Relaxed structures: Pb2ZrTiO6

The amount of N in Pb2ZrTiO6 was varied, by putting it in place of one O atom (next to 2 Zr) in cells of 20 and 10 atoms. In each cell the atoms and the lattice relaxed.

N substituting for O (next to 2 Zr) in Pb2ZrTiO6 (Amm2), 8.33% N, spin-polarized, relaxed in PBEsol (Quantum ESPRESSO):
20
Lattice="0 5.7863 0.0237 0 -0.0249 -5.9124 -7.9649 -2.8807 2.9444" pbc="T T T"
O -2.014 1.069 -4.841
O -2.014 4.126 -4.312
O -4.112 0.034 -3.259
Zr -2.014 0.07 -3.016
Ti -5.985 0.034 -2.793
Pb -7.795 -2.759 -2.707
Pb -4.013 3.052 -2.59
Pb -0.016 3.052 -2.59
O -5.889 -1.475 -1.657
O -2.014 1.617 -1.746
O -6.006 1.399 -1.64
N -2.014 4.293 -1.547
O -7.881 -2.846 -0.314
O -4.112 2.717 -0.14
Zr -2.014 2.882 0.093
Ti -6.008 2.94 0.175
Pb -4.198 0.147 0.261
O -5.987 -1.482 1.304
O -6.105 1.431 1.311
O -7.882 -0.164 2.804

N substituting for O (next to 2 Zr) in Pb2ZrTiO6 (Amm2), 16.7% N, spin-polarized, relaxed in PBEsol (Quantum ESPRESSO):
10
Lattice="0 -2.9339 3.0498 0 2.8717 2.9894 -7.8899 0 0" pbc="T T T"
Pb -7.839 0.071 0.39
Pb -4.041 0.071 0.39
O -7.797 -0.062 2.757
O -4.083 -0.062 2.757
Zr -1.995 -0.019 3.03
Ti -5.94 -0.027 3.203
N -1.995 -1.652 4.333
O -5.94 -1.5 4.32
O -5.94 1.411 4.302
O -1.995 1.461 4.366
